Mg2ZnHgSeTe3 (Pm)

Mg2ZnHgSeTe3 was modelled from Cd2Hg2SeTe3 (Pm; itself made from CdTe by substitution) by replacing Cd by Mg, then replacing 50% of the Hg by Zn in an ordered pattern.

How was it computed?
We optimised the atoms and lattice with plane-wave PBEsol in VASP, keeping the symmetry. We then ran the hybrid B3LYP (VASP) on the result. For comparison we relaxed it with the machine-learned potential PET-OMAD-S.

Computing times, on virtual CPUs of a shared server
Method | k-points | One run
PBEsol (VASP) | 4×6×4 | not given
r2SCAN+D3(BJ) (GPAW) | 4×6×4 | 10 min on 4 CPUs
B3LYP (VASP) | 2×3×2 | not given
PET-OMAD-S | n/a | under 1 s on 1 CPU
One run is the wall time to compute the 8-atom cell from scratch, at fixed geometry with those k-points, plus any analysis of its bands, orbitals and charges, which differs between methods.

Spin-orbit coupling is left out of the properties listed below, though the crystal holds Hg and Te.

Where are the atoms?
data_Mg2ZnHgSeTe3
_symmetry_space_group_name_H-M 'Pm'
_symmetry_Int_Tables_number 6
_cell_length_a 7.664
_cell_length_b 4.413
_cell_length_c 7.665
_cell_angle_alpha 90
_cell_angle_beta 109.25
_cell_angle_gamma 90
loop_
_atom_site_label
_atom_site_fract_x
_atom_site_fract_y
_atom_site_fract_z
Se1 0.1129 0.5 0.8861
Mg1 0.5094 0 0.509
Mg2 0.4737 0.5 0.9869
Te1 0.6398 0 0.8862
Te2 0.1302 0 0.3597
Te3 0.6208 0.5 0.3677
Zn1 0.007 0 0.9927
Hg1 0.0062 0.5 0.5117

What does the calculation predict?
Property | PBEsol | B3LYP | PET-OMAD-S
Band gap (eV) | 0.23 | 1.49 | n/a
Formation energy (eV/atom) | −0.558 | n/a | −0.562
Volume per atom (Å³) | 30.59 | n/a | 30.58
Bulk modulus (GPa) | 42 | n/a | 40

The PBEsol gap is so narrow that the bands may be crossed or inverted.

What is known of its stability?
At 0 K, PBEsol finds no imaginary vibration at the zone centre. Its PBEsol energy of mixing from Mg2Hg2SeTe3 and Mg2Zn2SeTe3 in the Pm structure is +6 meV/atom.